Relaxed structures: Ag3In

Biaxial strain was applied to Ag3In in the (111) plane. Positive strain is tensile. The atoms and the rest of the lattice relaxed, so that the only stress is the imposed one.

Ag3In (Pm-3m), -0.8% biaxial strain in the (111) plane, relaxed in PBE:
{"group": "R-3m", "cell": {"a": 5.943, "c": 7.429}, "sites": [["Ag", "9e", 0, 0.5, 0], ["In", "3a", 0, 0, 0]]}

Ag3In (Pm-3m), +0.8% biaxial strain in the (111) plane, relaxed in PBE:
{"group": "R-3m", "cell": {"a": 6.039, "c": 7.253}, "sites": [["Ag", "9e", 0, 0.5, 0], ["In", "3a", 0, 0, 0]]}

Ag3In (Pm-3m), +1.6% biaxial strain in the (111) plane, relaxed in PBE:
{"group": "R-3m", "cell": {"a": 6.087, "c": 7.194}, "sites": [["Ag", "9e", 0, 0.5, 0], ["In", "3a", 0, 0, 0]]}

Ag3In (Pm-3m), +1.6% biaxial strain in the (111) plane, other dimensions held, relaxed in PBE:
{"group": "R-3m", "cell": {"a": 6.087, "c": 7.337}, "sites": [["Ag", "9e", 0, 0.5, 0], ["In", "3a", 0, 0, 0]]}
